Relaxed structures from a DFT study of Gd on Si's site in Si2ON2 (Cmc21)

They can include metastable forms and reference structures, such as a clean host or a free molecule. Learned potentials proposed many of the starting structures, and made any amorphous part.

A periodic cell (GdN32O16Si31, charge -1), relaxed in r2SCAN:
80
Lattice="8.8846 -5.5009 0 -8.8846 -5.5009 0 0 -5.5009 -9.712" pbc="T T T"
Si -3.058 -12.872 -9.702
O 4.57 -12.354 -9.663
Si -1.566 -10.193 -9.683
Si -2.784 -7.385 -9.71
O -4.6 -12.398 -9.567
Si 7.014 -10.034 -9.611
O 0.023 -9.938 -9.427
O -0.585 -14.748 -9.122
N 1.985 -11.759 -8.976
N 2.578 -9.039 -8.986
N 1.717 -6.428 -8.957
N -2.023 -11.695 -8.939
N 6.974 -11.632 -8.923
N -5.906 -8.853 -8.902
N -2.472 -8.909 -8.93
N 5.855 -8.933 -8.949
Si -1.55 -11.854 -7.289
Si 1.595 -11.908 -7.305
Si -5.838 -9.105 -7.268
Si 2.825 -9.123 -7.284
Si 1.548 -6.379 -7.309
Si -2.79 -9.075 -7.237
Si 5.868 -9.049 -7.231
Si -1.572 -6.269 -7.25
O 0.013 -12.249 -7.098
O -0.024 -6.565 -6.881
O -4.31 -9.466 -6.818
O 4.352 -9.421 -6.802
N -6.867 -10.351 -6.597
N 1.887 -10.372 -6.567
N 2.556 -13.114 -6.543
N -2.518 -13.047 -6.517
N -1.816 -10.311 -6.525
N 6.863 -10.277 -6.519
N 2.472 -7.605 -6.548
N -2.477 -7.542 -6.511
Si 1.613 -10.227 -4.871
Si -6.004 -7.502 -4.884
Si 2.91 -7.458 -4.904
Si -1.565 -4.655 -4.868
Si 1.6 -4.739 -4.92
Si -1.503 -10.149 -4.838
Si -2.861 -7.409 -4.841
Si 6.05 -7.384 -4.834
O 0.027 -4.398 -4.688
O 0.062 -9.827 -4.555
O -4.442 -7.145 -4.578
O 4.47 -7.072 -4.614
N 1.877 -11.809 -4.223
N 2.618 -8.987 -4.2
N -1.919 -11.64 -4.07
N -6.371 -9.017 -4.138
N -2.439 -8.907 -4.086
N 6.485 -8.879 -4.086
N 1.951 -6.248 -4.127
N -1.972 -6.147 -4.08
Si 2.989 -9.133 -2.528
Si -7.261 -6.391 -2.527
Si 2.847 -3.66 -2.459
Si -2.891 -9.063 -2.43
Si 1.575 -6.424 -2.448
Si -1.582 -6.345 -2.409
Si 7.352 -6.268 -2.389
Si -2.75 -3.545 -2.418
O 0.039 -12.044 -2.163
O -4.453 -9.446 -2.243
O 4.565 -9.321 -2.213
O -0.012 -6.741 -2.216
N 2.131 -10.424 -1.994
N -6.454 -7.68 -1.717
N 2.495 -7.673 -1.67
N -2.565 -7.549 -1.651
N 1.945 -4.915 -1.69
N -1.885 -4.821 -1.654
N -1.994 -10.288 -1.617
N 6.533 -7.57 -1.644
Gd 1.272 -9.921 -0.077
Si 3.045 -7.404 -0.016
Si 1.604 -4.753 -0.005
Si 2.758 -1.968 -0.026

A periodic cell (GdN32O16Si31, charge +1), relaxed in r2SCAN:
80
Lattice="8.8846 -5.5009 0 -8.8846 -5.5009 0 0 -5.5009 -9.712" pbc="T T T"
O -4.333 -12.852 -9.581
Si 2.872 -12.815 -9.614
Si 1.512 -10.152 -9.646
Si 2.867 -7.529 -9.615
O 4.462 -12.345 -9.519
Gd -4.733 -10.424 -9.495
O -0.087 -9.804 -9.528
N 7.124 -11.704 -9.079
N -2.131 -14.496 -9.015
N -2.062 -11.652 -8.981
N -2.65 -8.929 -9.018
N 2.723 -14.306 -8.883
N 1.889 -11.627 -8.862
N -6.478 -11.672 -8.781
N 2.402 -8.954 -8.841
Si 6.102 -9.14 -7.381
Si -1.469 -6.33 -7.361
Si -1.611 -11.835 -7.299
Si -2.873 -9.045 -7.281
Si 1.705 -6.284 -7.266
Si 1.55 -11.789 -7.196
O 4.498 -9.42 -7.227
Si 2.888 -9.082 -7.194
Si -6.072 -8.998 -7.224
O 0.103 -6.638 -7.161
O -4.447 -9.475 -7.073
O -0.041 -12.115 -7.033
N -2.543 -13.107 -6.592
N 6.981 -10.356 -6.562
N -1.968 -10.315 -6.58
N -2.472 -7.539 -6.585
N -6.94 -10.269 -6.451
N 2.445 -13.025 -6.414
N 1.986 -10.317 -6.395
N 2.49 -7.594 -6.409
Si -1.628 -10.218 -4.896
Si 5.906 -7.484 -4.921
Si -2.893 -7.424 -4.9
Si -1.619 -4.687 -4.872
Si 1.517 -4.612 -4.801
Si 1.522 -10.155 -4.747
Si -6.053 -7.365 -4.748
Si 2.778 -7.402 -4.744
O -0.072 -9.899 -4.608
O -4.454 -7.068 -4.609
O -0.073 -4.285 -4.57
O 4.372 -7.125 -4.547
N -2.008 -11.759 -4.205
N -2.577 -8.969 -4.184
N 6.19 -9.022 -4.134
N -1.946 -6.211 -4.132
N -6.454 -8.872 -4.017
N 1.887 -6.117 -4.025
N 1.937 -11.624 -3.925
N 2.329 -8.873 -3.942
Si -2.897 -9.123 -2.503
Si 7.196 -6.437 -2.538
Si -1.634 -6.319 -2.462
Si -3.128 -3.614 -2.463
Si 1.521 -6.22 -2.357
Si 2.834 -3.52 -2.363
Si -7.51 -6.362 -2.301
O -4.468 -9.33 -2.171
Si 2.481 -9.014 -2.243
O -0.156 -1.385 -2.215
O -0.069 -6.42 -2.102
O 4.134 -9.49 -1.975
N -1.982 -10.403 -1.809
N 6.204 -7.614 -1.751
N -2.401 -7.656 -1.735
N -2.237 -4.873 -1.658
N 1.339 -10.242 -1.598
N -6.449 -7.519 -1.567
N 2.366 -7.476 -1.557
N 1.944 -4.753 -1.585
O 0.401 -9.968 -0.503
Si -1.276 -10.241 -0.25
Si -2.71 -7.565 -0.067
Si 5.989 -7.321 -0.061
Si -1.631 -4.651 -0.05

A periodic cell (GdN32O16Si31, charge +1, atomic moments summing to 1.5 μB), relaxed in r2SCAN:
80
Lattice="8.8846 -5.5009 0 -8.8846 -5.5009 0 0 -5.5009 -9.712" pbc="T T T"
Si 2.823 -12.87 -9.698
Gd -4.869 -10.401 -9.696
Si 1.493 -10.204 -9.701
Si 2.799 -7.569 -9.686
O 4.407 -12.414 -9.644
O -4.447 -12.729 -9.511
O -0.081 -9.812 -9.474
O 0.087 -15.447 -9.433
N 6.921 -11.703 -8.958
N -2.077 -11.648 -8.951
N -2.696 -8.956 -9.001
N -2.411 -14.453 -8.939
N 2.7 -14.332 -8.91
N -6.696 -11.706 -8.904
N 1.848 -11.689 -8.934
N 2.443 -9.02 -8.921
Si -1.625 -11.82 -7.274
Si 1.525 -11.822 -7.256
Si -2.926 -9.068 -7.255
Si 6.01 -9.093 -7.28
Si -6.094 -9.029 -7.259
Si -1.577 -6.331 -7.296
Si 1.562 -6.281 -7.331
Si 2.835 -9.086 -7.248
O 4.426 -9.399 -7.088
O -0.005 -6.675 -7.11
O -0.057 -12.137 -7.047
O -4.492 -9.509 -7.043
N -2.548 -13.065 -6.533
N 2.445 -13.044 -6.473
N -7.005 -10.289 -6.519
N -1.965 -10.298 -6.539
N 1.922 -10.324 -6.486
N 6.921 -10.332 -6.522
N -2.542 -7.561 -6.537
N 2.465 -7.555 -6.527
Si -1.588 -10.166 -4.858
Si -2.908 -7.427 -4.854
Si 2.828 -7.38 -4.866
Si 5.967 -7.403 -4.861
Si -1.615 -4.674 -4.855
Si 1.511 -4.656 -4.855
Si 1.553 -10.173 -4.821
Si -6.051 -7.421 -4.814
O -0.02 -9.845 -4.587
O -4.474 -7.106 -4.585
O 4.403 -7.06 -4.594
O -0.058 -4.325 -4.568
N -1.956 -11.685 -4.114
N -6.431 -8.937 -4.085
N -2.533 -8.939 -4.109
N 2.477 -8.901 -4.107
N 6.314 -8.934 -4.115
N -1.993 -6.181 -4.102
N 1.879 -6.168 -4.099
N 1.934 -11.674 -4.042
Si -2.905 -9.112 -2.436
Si 2.793 -8.985 -2.446
Si -7.318 -6.349 -2.362
Si -1.641 -6.334 -2.438
Si 1.496 -6.309 -2.433
Si 7.313 -6.303 -2.442
Si 2.833 -3.621 -2.426
Si -2.877 -3.527 -2.448
O -0.006 -12.09 -2.153
O -4.477 -9.431 -2.182
O -0.076 -6.592 -2.161
O 4.406 -9.284 -2.074
N 2.224 -10.414 -1.689
N -1.968 -10.323 -1.669
N -2.531 -7.593 -1.686
N 6.423 -7.564 -1.682
N 2.392 -7.543 -1.662
N -2.094 -4.842 -1.652
N 1.884 -4.825 -1.656
N -6.433 -7.632 -1.641
Si -2.826 -7.506 -0.012
Si -1.631 -4.653 -0.005
Si 7.396 -4.711 -0.004
Si -2.929 -1.851 -0.038

A periodic cell (GdN32O16Si31, charge +3), relaxed in r2SCAN:
80
Lattice="8.8846 -5.5009 0 -8.8846 -5.5009 0 0 -5.5009 -9.712" pbc="T T T"
Si -2.844 -12.922 -9.679
O 4.428 -12.546 -9.651
Si -1.606 -10.172 -9.696
O -4.409 -12.506 -9.582
Si 7.188 -10.18 -9.598
Si 1.514 -10.051 -9.61
O -0.154 -15.24 -9.483
O -0.04 -9.737 -9.52
N -1.895 -11.694 -8.939
N 6.831 -11.691 -8.904
N 1.954 -11.587 -8.928
N -2.559 -8.952 -8.943
N 6.235 -8.937 -8.911
N 2.453 -8.791 -8.905
N -6.062 -10.247 -8.847
N -6.552 -11.385 -8.726
Si -1.524 -11.852 -7.26
Si 1.606 -11.879 -7.264
Si -2.851 -9.119 -7.254
Si -1.622 -6.347 -7.265
Si -5.998 -9.295 -7.199
Si 2.855 -9.057 -7.229
Si 5.979 -9.07 -7.225
O -0.028 -6.726 -7.188
Si 1.513 -6.327 -7.13
O 0.041 -12.225 -7.049
O -4.415 -9.541 -6.985
O 4.41 -9.395 -6.953
N -6.345 -7.688 -6.626
N -2.499 -13.054 -6.509
N -1.84 -10.313 -6.512
N 1.926 -10.336 -6.527
N 6.944 -10.326 -6.508
N -2.516 -7.6 -6.506
N 2.49 -7.552 -6.475
N 1.829 -4.838 -6.396
Si -6.02 -7.516 -4.904
Si -1.508 -10.176 -4.833
Si 1.643 -10.204 -4.835
Si -2.885 -7.456 -4.845
Si 2.932 -7.421 -4.824
Si 6.033 -7.394 -4.838
Si -1.617 -4.678 -4.833
Si 1.495 -4.687 -4.758
O -4.464 -7.212 -4.594
O 4.472 -7.008 -4.565
O 0.069 -9.809 -4.417
O -0.057 -4.404 -4.444
N 1.928 -11.779 -4.19
N -1.893 -11.68 -4.085
N 2.618 -8.955 -4.111
N -2.446 -8.943 -4.064
N 6.374 -8.917 -4.099
N -2.007 -6.19 -4.085
N 1.93 -6.213 -4.083
N -6.419 -8.984 -4.047
Si 1.532 -6.372 -2.479
Si -7.239 -6.325 -2.484
Si 3.041 -9.154 -2.437
Si -2.901 -9.087 -2.421
Si -1.637 -6.317 -2.433
Si 7.332 -6.314 -2.416
Si 2.883 -3.606 -2.4
Si -2.767 -3.549 -2.421
O 0.043 -11.862 -2.163
O -0.029 -6.736 -2.199
O -4.449 -9.395 -2.136
O 4.571 -9.288 -2.064
N 2.09 -10.36 -1.843
Gd 0.221 -9.149 -1.77
N 2.391 -7.648 -1.686
N -1.911 -4.831 -1.666
N -1.98 -10.31 -1.639
N -6.487 -7.637 -1.644
N -2.409 -7.625 -1.634
N 6.527 -7.581 -1.638
N 2.156 -5.015 -1.51
Si 2.978 -6.667 -0.419
Si -2.854 -1.945 -0.006
Si 2.933 -1.86 -0.045

A periodic cell (GdN32O16Si31, atomic moments summing to 0.8 μB), relaxed in r2SCAN:
80
Lattice="8.8846 -5.5009 0 -8.8846 -5.5009 0 0 -5.5009 -9.712" pbc="T T T"
Si -3.048 -12.829 -9.708
Si -1.55 -10.185 -9.68
Si -2.801 -7.411 -9.705
O -4.598 -12.413 -9.554
O 4.541 -12.428 -9.642
Si 6.98 -10.077 -9.602
O 0.033 -9.92 -9.428
O -0.637 -14.762 -9.022
N 1.979 -11.752 -8.983
N 2.576 -9.024 -8.993
N 1.715 -6.368 -8.989
N -2.011 -11.685 -8.932
N 6.941 -11.644 -8.914
N -6.056 -8.888 -8.932
N -2.466 -8.917 -8.927
N 5.907 -8.902 -8.927
Si 1.591 -11.902 -7.312
Si -1.551 -11.84 -7.276
Si -5.891 -9.12 -7.295
Si 2.82 -9.112 -7.293
Si 1.539 -6.36 -7.33
Si -2.811 -9.077 -7.24
Si 5.885 -9.04 -7.188
Si -1.584 -6.28 -7.237
O 0.01 -12.236 -7.09
O -4.346 -9.459 -6.887
O -0.031 -6.575 -6.914
O 4.356 -9.414 -6.838
N 2.548 -13.115 -6.552
N -6.887 -10.354 -6.586
N 1.891 -10.366 -6.575
N 2.467 -7.593 -6.565
N -2.513 -13.038 -6.502
N -1.837 -10.305 -6.513
N 6.867 -10.28 -6.507
N -2.49 -7.548 -6.505
Si 1.61 -10.217 -4.887
Si -5.984 -7.508 -4.897
Si 2.904 -7.442 -4.921
Si -1.555 -4.65 -4.857
Si 1.598 -4.735 -4.914
Si -1.506 -10.141 -4.832
Si -2.856 -7.403 -4.835
Si 6.048 -7.375 -4.82
O 0.031 -4.381 -4.669
O -4.437 -7.132 -4.573
O 4.465 -7.071 -4.611
O 0.064 -9.834 -4.547
N 1.889 -11.802 -4.222
N 2.626 -8.986 -4.211
N -1.918 -11.632 -4.055
N -6.356 -9.014 -4.138
N -2.434 -8.9 -4.074
N 6.487 -8.873 -4.082
N 1.942 -6.249 -4.13
N -1.961 -6.144 -4.077
Si 3.033 -9.101 -2.547
Si -7.256 -6.429 -2.535
Si 1.57 -6.42 -2.455
Si 2.863 -3.669 -2.46
Si -2.884 -9.047 -2.423
Si -1.572 -6.336 -2.409
Si 7.352 -6.261 -2.381
Si -2.726 -3.539 -2.414
O -4.439 -9.447 -2.217
O 4.586 -9.306 -2.196
O -0.01 -6.751 -2.201
O 0.053 -11.982 -2.131
N 2.183 -10.437 -2.049
N -6.451 -7.687 -1.713
N 2.48 -7.682 -1.682
N 1.951 -4.915 -1.695
N -1.869 -4.815 -1.651
N -1.972 -10.27 -1.6
N 6.546 -7.562 -1.634
N -2.559 -7.537 -1.644
Gd 1.153 -9.917 -0.21
Si 3 -7.429 -0.018
Si 1.607 -4.745 -0.011
Si 2.749 -1.952 -0.02

A periodic cell (GdN32O16Si31, charge +2, atomic moments summing to 0.7 μB), relaxed in r2SCAN:
80
Lattice="8.8846 -5.5009 0 -8.8846 -5.5009 0 0 -5.5009 -9.712" pbc="T T T"
O -4.349 -12.825 -9.579
Si 2.875 -12.827 -9.605
Si 1.521 -10.161 -9.65
Si 2.858 -7.524 -9.62
O 4.467 -12.373 -9.487
O -0.072 -9.816 -9.514
Gd -4.684 -10.437 -9.432
N 7.121 -11.708 -9.071
N -2.162 -14.486 -9.012
N -2.068 -11.649 -8.971
N -2.625 -8.933 -9.008
N 2.696 -14.327 -8.895
N 1.894 -11.636 -8.868
N 2.42 -8.96 -8.859
N -6.517 -11.657 -8.822
Si 6.087 -9.133 -7.362
Si -1.611 -11.833 -7.288
Si -2.862 -9.04 -7.272
Si -1.472 -6.326 -7.342
Si 1.694 -6.286 -7.288
Si 1.544 -11.789 -7.202
O 4.489 -9.425 -7.216
Si 2.882 -9.083 -7.205
Si -6.086 -8.994 -7.231
O 0.097 -6.639 -7.162
O -4.448 -9.473 -7.102
O -0.043 -12.121 -7.036
N -2.552 -13.101 -6.585
N -1.962 -10.31 -6.57
N 6.982 -10.346 -6.561
N -2.481 -7.532 -6.581
N -6.945 -10.275 -6.466
N 2.446 -13.023 -6.421
N 1.971 -10.312 -6.401
N 2.491 -7.587 -6.429
Si -1.635 -10.21 -4.886
Si 5.898 -7.48 -4.916
Si -2.897 -7.411 -4.897
Si -1.614 -4.684 -4.869
Si 1.509 -10.161 -4.758
Si -6.048 -7.37 -4.76
Si 2.774 -7.392 -4.766
Si 1.514 -4.614 -4.814
O -0.078 -9.9 -4.565
O -4.458 -7.052 -4.604
O -0.07 -4.275 -4.571
O 4.363 -7.13 -4.542
N -2.026 -11.749 -4.195
N -2.585 -8.959 -4.181
N 6.194 -9.018 -4.133
N -1.941 -6.207 -4.128
N -6.451 -8.876 -4.027
N 2.335 -8.88 -3.954
N 1.879 -6.12 -4.036
N 1.916 -11.635 -3.932
Si -2.919 -9.104 -2.509
Si 7.157 -6.434 -2.535
Si -1.618 -6.327 -2.46
Si -3.091 -3.628 -2.46
Si 1.522 -6.226 -2.365
Si 2.83 -3.536 -2.377
Si 2.583 -8.97 -2.282
Si -7.527 -6.439 -2.337
O -4.478 -9.331 -2.16
O 8.698 -6.847 -2.19
O -0.057 -6.471 -2.099
O 4.156 -9.524 -1.958
N -2.023 -10.399 -1.8
N -2.416 -7.648 -1.731
N 6.189 -7.617 -1.741
N -2.195 -4.871 -1.657
N 1.343 -10.25 -1.563
N -6.457 -7.53 -1.576
N 2.405 -7.469 -1.567
N 1.932 -4.756 -1.596
O 0.357 -9.816 -0.727
Si -1.403 -10.252 -0.229
Si -2.725 -7.545 -0.066
Si -1.611 -4.656 -0.043
Si -2.898 -1.845 -0.048

A periodic cell (GdN32O16Si31, charge -1), relaxed in r2SCAN:
80
Lattice="8.8846 -5.5009 0 -8.8846 -5.5009 0 0 -5.5009 -9.712" pbc="T T T"
Si -3.076 -12.862 -9.703
Si -1.56 -10.195 -9.683
O -4.628 -12.418 -9.584
Si 7.006 -10.011 -9.617
O 0.032 -9.969 -9.42
O -0.566 -14.722 -9.219
N 2.008 -11.785 -8.977
N 2.58 -9.065 -8.988
N 1.693 -6.449 -8.958
N -2.047 -11.683 -8.936
N 6.959 -11.607 -8.915
N -5.949 -8.891 -8.907
N -2.448 -8.9 -8.929
N 5.865 -8.913 -8.932
Si 1.594 -11.931 -7.314
Si -1.557 -11.845 -7.291
Si -5.86 -9.136 -7.276
Si 2.828 -9.144 -7.286
Si 1.537 -6.4 -7.31
Si -2.796 -9.069 -7.242
Si 5.87 -9.038 -7.221
Si -1.58 -6.263 -7.247
O 0.005 -12.247 -7.117
O -0.036 -6.58 -6.875
O -4.318 -9.47 -6.842
O 4.357 -9.427 -6.796
N -6.862 -10.389 -6.587
N 1.895 -10.397 -6.571
N -2.52 -13.033 -6.51
N -1.818 -10.301 -6.523
N 6.875 -10.263 -6.519
N -6.349 -7.644 -6.545
N 2.464 -7.631 -6.546
N -2.499 -7.532 -6.514
Si 1.613 -10.241 -4.88
Si -6.027 -7.527 -4.887
Si 2.922 -7.487 -4.905
Si 1.607 -4.777 -4.917
Si -1.555 -4.658 -4.869
Si -1.498 -10.131 -4.838
Si -2.885 -7.403 -4.845
Si 6.071 -7.373 -4.825
O 0.037 -4.441 -4.677
O 0.07 -9.803 -4.561
O -4.469 -7.153 -4.578
O 4.482 -7.089 -4.611
N 1.843 -11.831 -4.228
N 2.638 -9.021 -4.196
N -1.889 -11.629 -4.059
N -6.381 -9.042 -4.141
N -2.451 -8.9 -4.087
N 6.542 -8.858 -4.087
N 1.959 -6.285 -4.124
N -2.002 -6.138 -4.082
Si 3.065 -9.149 -2.533
Si 1.558 -6.469 -2.452
Si -7.196 -6.381 -2.524
Si 2.812 -3.693 -2.461
Si -2.925 -9.049 -2.432
Si -1.599 -6.346 -2.415
Si 7.392 -6.208 -2.374
Si -2.664 -3.504 -2.418
O -4.484 -9.43 -2.247
O 4.642 -9.141 -2.219
O -0.034 -6.769 -2.242
O 0.105 -11.762 -2.099
N 2.427 -10.536 -1.956
N -6.539 -7.74 -1.707
N 2.449 -7.734 -1.667
N -2.592 -7.537 -1.654
N 1.939 -4.964 -1.691
N -1.868 -4.819 -1.656
N -2.06 -10.276 -1.611
N 6.685 -7.563 -1.623
Gd 1.277 -9.976 -0.17
Si 3.039 -7.45 -0.027
O 4.578 -6.921 -0.021
Si 1.611 -4.785 -0.005
Si 2.731 -1.993 -0.028
Si -2.75 -1.88 -0.008

A periodic cell (GdN32O16Si31, charge -1), relaxed in r2SCAN:
80
Lattice="8.8846 -5.5009 0 -8.8846 -5.5009 0 0 -5.5009 -9.712" pbc="T T T"
Si -3.056 -12.869 -9.703
Si -1.579 -10.193 -9.686
O -4.593 -12.39 -9.565
Si 7.017 -10.078 -9.568
O 0.008 -9.922 -9.44
N 1.991 -11.727 -8.982
N 2.542 -8.987 -8.994
N 5.889 -8.923 -8.953
N 1.733 -6.327 -8.994
O -0.559 -14.964 -8.916
N -2.011 -11.7 -8.942
N 6.895 -11.666 -8.904
N -2.505 -8.927 -8.933
N -5.937 -8.831 -8.908
Si 1.604 -11.884 -7.309
Si -1.543 -11.85 -7.289
Si -5.859 -9.092 -7.276
Si 2.807 -9.082 -7.297
Si -1.594 -6.274 -7.25
Si 1.529 -6.324 -7.344
Si -2.807 -9.08 -7.235
Si 5.871 -9.04 -7.23
O 0.023 -12.236 -7.107
O -0.038 -6.555 -6.917
O -4.331 -9.467 -6.826
O 4.34 -9.377 -6.83
N -6.882 -10.325 -6.59
N 1.883 -10.344 -6.578
N 2.451 -7.564 -6.571
N 2.565 -13.092 -6.549
N -2.503 -13.044 -6.514
N -1.824 -10.311 -6.523
N 6.824 -10.291 -6.506
N -2.478 -7.557 -6.499
Si 1.614 -10.211 -4.882
Si -6.004 -7.492 -4.889
Si 2.902 -7.432 -4.927
Si -1.576 -4.655 -4.871
Si 1.591 -4.725 -4.918
Si -1.502 -10.145 -4.835
Si -2.864 -7.415 -4.834
Si 6.052 -7.373 -4.834
O 0.016 -4.397 -4.688
O 0.062 -9.815 -4.554
O -4.443 -7.145 -4.57
O 4.468 -7.055 -4.635
N 1.873 -11.796 -4.241
N 2.619 -8.965 -4.217
N -1.915 -11.634 -4.057
N -6.376 -9.004 -4.138
N -2.437 -8.909 -4.073
N 6.488 -8.87 -4.091
N 1.946 -6.236 -4.126
N -1.977 -6.146 -4.08
Si 3.008 -9.117 -2.55
Si -7.229 -6.376 -2.54
Si 1.559 -6.413 -2.453
Si 2.856 -3.656 -2.461
Si -2.882 -9.065 -2.414
Si -1.597 -6.338 -2.412
Si 7.38 -6.252 -2.378
Si -2.727 -3.522 -2.423
O 0.073 -11.978 -2.161
O -4.445 -9.458 -2.239
O 4.581 -9.219 -2.216
O -0.026 -6.732 -2.209
N 2.232 -10.445 -2
N -6.448 -7.675 -1.727
N 2.435 -7.692 -1.666
N 1.944 -4.907 -1.694
N -1.903 -4.819 -1.656
N -1.957 -10.27 -1.589
N 6.593 -7.57 -1.634
N -2.567 -7.546 -1.65
Gd 1.239 -9.815 -0.18
Si 3.027 -7.389 -0.029
O 4.551 -6.86 -0.048
Si 1.593 -4.721 -0.013
Si -2.808 -1.907 -0.01
Si 2.749 -1.915 -0.038

A periodic cell (GdN64O32Si63, charge +1, atomic moments summing to 1.5 μB), relaxed in r2SCAN:
160
Lattice="-8.8846 0 9.712 8.8846 0 9.712 -8.8846 11.0019 0" pbc="T T T"
N -6.361 7.459 0.78
Si -2.851 1.913 2.433
Si -1.553 4.663 2.428
Si -7.266 10.224 2.365
Si -6.021 7.413 2.466
O -8.84 9.853 2.581
O -4.44 7.091 2.691
N -1.925 0.669 3.178
N 1.933 0.716 3.187
N -2.487 3.427 3.182
N -6.952 6.166 3.193
N -6.393 8.937 3.19
Si -1.563 0.817 4.844
Si -6.004 3.609 4.844
Si -2.862 3.587 4.848
Si -11.742 9.073 4.836
Si 1.568 0.834 4.854
Si -7.317 6.338 4.862
Si -1.56 6.33 4.855
Si -6.02 9.088 4.855
O -0.006 1.162 5.13
O -4.431 3.922 5.109
O -8.887 6.665 5.11
O -4.444 9.415 5.115
N -6.358 2.086 5.592
N -2.516 2.057 5.598
N 2.494 2.071 5.621
N -6.945 4.827 5.611
N -1.918 4.812 5.604
N -6.382 7.574 5.612
N -2.501 7.561 5.605
N -10.822 10.313 5.609
N -6.948 10.326 5.614
Si 2.875 1.913 7.287
Si -6.041 2.013 7.255
Si -2.82 1.958 7.266
Si -7.33 4.701 7.282
Si -1.532 4.684 7.27
Si 1.595 4.655 7.291
Si -11.747 7.398 7.265
Si -6.009 7.432 7.283
Si -2.867 7.417 7.28
Si -10.448 10.156 7.27
Si -7.304 10.182 7.285
Si -1.572 10.182 7.287
O 4.443 1.573 7.523
O 0.025 4.336 7.534
O -8.894 4.355 7.523
O -4.438 7.1 7.535
O -4.427 1.692 7.625
O -8.883 9.885 7.557
N -6.627 0.584 7.996
N 1.932 0.689 8.048
N -2.426 3.427 8.034
N 2.52 3.42 8.049
N -6.412 3.466 8.041
N -10.83 6.169 8.037
N -6.948 6.202 8.04
N -1.93 6.177 8.034
N -11.347 8.903 8.029
N -6.384 8.941 8.039
N -2.483 8.924 8.029
N -2.015 0.651 8.057
N 1.961 6.151 8.053
Gd -4.868 0.604 9.721
Si -1.573 0.833 9.711
Si 1.57 0.826 9.718
Si 7.314 0.811 9.711
Si -11.753 3.579 9.707
Si -2.869 3.638 9.681
Si 2.873 3.554 9.725
Si -5.995 3.652 9.725
Si -10.44 6.301 9.707
Si -1.56 6.328 9.709
Si 1.567 6.268 9.72
Si -7.312 6.356 9.715
Si -14.958 8.938 9.738
Si -11.697 8.999 9.695
Si -6.012 9.088 9.71
Si -2.873 9.066 9.7
O -4.409 4.096 9.792
O -8.885 6.679 9.949
O -13.31 9.304 9.861
O -4.44 9.407 9.948
O -0.021 1.166 9.968
O 4.444 3.883 9.986
O 0.009 6.655 9.957
O -8.912 1.203 10.087
N -2.636 2.04 10.426
N 2.499 2.048 10.479
N 6.401 2.068 10.465
N -6.149 2.193 10.511
N -10.81 4.803 10.465
N -1.893 4.799 10.466
N 1.908 4.764 10.473
N -6.94 4.862 10.482
N -11.362 7.537 10.485
N -6.384 7.587 10.474
N -2.505 7.553 10.457
N -15.564 10.296 10.5
N -10.921 10.342 10.473
N -6.952 10.32 10.468
N -1.954 10.305 10.451
Si 2.883 1.912 12.149
Si -1.568 4.668 12.148
Si -6.011 7.433 12.145
Si -2.861 7.426 12.134
Si -7.313 10.172 12.141
Si -1.531 10.17 12.112
Si -2.888 1.92 12.169
Si -6.047 1.979 12.158
Si -7.301 4.691 12.151
Si 1.562 4.654 12.153
Si -11.754 7.407 12.16
Si -10.472 10.172 12.152
O -8.897 9.848 12.341
O -4.45 1.471 12.361
O 4.458 1.587 12.376
O -8.869 4.346 12.399
O -0.007 4.314 12.427
O -4.436 7.121 12.395
N -1.915 0.697 12.888
N 1.95 0.674 12.909
N -2.537 3.435 12.884
N 2.516 3.43 12.892
N -6.366 3.472 12.934
N -10.815 6.174 12.896
N -6.941 6.201 12.903
N -1.938 6.177 12.887
N -11.398 8.935 12.896
N -6.392 8.94 12.906
N -2.46 8.931 12.884
Si -1.552 0.828 14.577
Si 1.591 0.821 14.583
Si -6.013 3.586 14.599
Si -2.873 3.576 14.577
Si -7.308 6.332 14.573
Si -1.567 6.325 14.559
Si -11.761 9.078 14.578
Si -6 9.073 14.575
O 0.021 1.149 14.833
O -4.437 3.897 14.848
O -8.878 6.664 14.828
O -4.428 9.411 14.808
N -2.493 2.063 15.319
N -6.932 4.829 15.337
N -1.938 4.815 15.312
N -6.371 7.563 15.326
N -2.503 7.561 15.309
N -10.807 10.312 15.316
N -6.924 10.31 15.355
Si -2.874 1.915 16.995
Si -1.579 4.663 16.988
Si -6.011 7.383 16.993
Si -7.298 10.146 17.042
O -4.433 7.096 17.243
O -8.873 9.93 17.278
N -1.953 0.68 17.749
N -2.515 3.432 17.744
N -6.42 8.863 17.773
